Relaxed structures: UOTe

One point defect at a time was put into UOTe: O vacancy; Te vacancy; U vacancy. The perfect cell has 24 atoms. In each cell the atoms and the lattice relaxed.

A neutral O vacancy in UOTe (P4/nmm), 24-atom cell, spin-polarized, relaxed in PBEsol:
{"group": "I-4m2", "cell": {"a": 7.891, "c": 14.735}, "sites": [["O", "2b", 0, 0, 0.5], ["O", "4f", 0, 0.5, 0.5012], ["O", "8g", 0.2435, 0.2435, 0], ["Te", "8i", 0, 0.248, 0.1812], ["Te", "8i", 0, 0.2481, 0.6855], ["U", "8i", 0, 0.2496, 0.4189], ["U", "8i", 0, 0.2586, 0.9162]]}

A neutral Te vacancy in UOTe (P4/nmm), 24-atom cell, spin-polarized, relaxed in PBEsol:
{"group": "I4mm", "cell": {"a": 7.905, "c": 14.569}, "sites": [["O", "8d", 0, 0.243, 0.4966], ["O", "8d", 0, 0.2496, 0.9991], ["Te", "2a", 0, 0, 0.8128], ["Te", "4b", 0, 0.5, 0.3147], ["Te", "8c", 0.2418, 0.2418, 0.1884], ["U", "2a", 0, 0, 0.0809], ["U", "2a", 0, 0, 0.585], ["U", "4b", 0, 0.5, 0.0815], ["U", "8c", 0.2472, 0.2472, 0.9195]]}

A neutral U vacancy in UOTe (P4/nmm), 24-atom cell, spin-polarized, relaxed in PBEsol:
{"group": "I4mm", "cell": {"a": 7.822, "c": 14.773}, "sites": [["O", "8d", 0, 0.2465, 0.5037], ["O", "8d", 0, 0.2738, 0.9921], ["Te", "2a", 0, 0, 0.3218], ["Te", "2a", 0, 0, 0.8129], ["Te", "4b", 0, 0.5, 0.3112], ["Te", "8c", 0.2472, 0.2472, 0.1839], ["U", "2a", 0, 0, 0.5857], ["U", "4b", 0, 0.5, 0.0825], ["U", "8c", 0.2475, 0.2475, 0.9229]]}
